Crystal record: CoPdCu2In (P3m1)

This crystal was derived from CoPdAu2In (P3m1; itself made from Au3In2 by substitution) by replacing Au by Cu.

The geometry is from r2SCAN (our DFT code, 500 eV cutoff) under symmetry constraints. Values from PBEsol (our DFT code) and the machine-learned potential PET-OMat-S follow a separate relaxation.

Computing times, on virtual CPUs of a shared AMD EPYC server
Method | k-points | One run
r2SCAN (our DFT code) | 10×10×7 | 2.3 min on 1 CPU
PBEsol (our DFT code) | 10×10×7 | 77 s on 1 CPU
SCAN (VASP) | 10×10×7 | not given
mBEEF (VASP) | 10×10×7 | not given
PET-OMat-S | n/a | under 1 s on 1 CPU
PBEsol+DMFT (w2dynamics) | 12×12×8 | not given
One run is the wall time to compute the 5-atom cell from scratch, at fixed geometry with those k-points, plus any analysis of its bands, orbitals and charges, which differs between methods. DMFT's k-points and times are for primitive cells, which can have fewer atoms, and one run covers its bands and all the iterations of its loop.

An atom moved by 0.9 Å as the cell relaxed, so its bonds may not be those that it was built with. r2SCAN tends to overstate a metal's moments. The density of states is a broadened average over interpolated bands, and can be 20% or more from the value at the Fermi level itself. Bulk CoPdCu2In was computed with parallel spins. At its relaxed geometry under PBEsol, the lower of two antiparallel starts ends about 45 meV per magnetic atom lower, so the moment, gap and stability given are not the ground state's. That test may not hold for r2SCAN, which finds much larger moments.

The crystal is trigonal (P3m1). Its primitive cell in JSON:
{"lattice_angstrom": [[4.0624, 0.0, 0.0], [-2.0312, 3.5181, 0.0], [0.0, 0.0, 5.3358]], "species": ["Co", "Pd", "In", "Cu", "Cu"], "fractional": [[0.3333, 0.6667, 0.9748], [0.6667, 0.3333, 0.6444], [0.0, 0.0, 0.3769], [0.0, 0.0, 0.8758], [0.6667, 0.3333, 0.1281]]}

Formation energy (eV/atom): r2SCAN gives 0.052, PBEsol gives 0.146, PET-OMat-S gives 0.113
Spin moment per atom (μB): r2SCAN gives 0.38, PBEsol gives 0.29
Volume per atom (Å³): r2SCAN gives 15.25, PBEsol gives 14.66, PET-OMat-S gives 15.46
Density of states at E_F (states/eV per atom): r2SCAN gives 0.51, PBEsol gives 1.18

It has no band gap in r2SCAN. Dynamical mean-field theory (PBEsol+DMFT in w2dynamics; U = 7.3 eV and J = 0.88 eV on Co d; U = 5.1 eV and J = 0.7 eV on Pd d) describes the paramagnet at 600 K. Such results depend on U and J. The paramagnet is a bad metal, in which d electrons of Co scatter too strongly to form quasiparticles, so it has no mass enhancement. It has unscreened d moments of up to 1.6 μB.

At 0 K, r2SCAN finds no imaginary vibration at the zone centre, though PBEsol finds almost no stiffness against one strain. In r2SCAN it is unstable against its elements.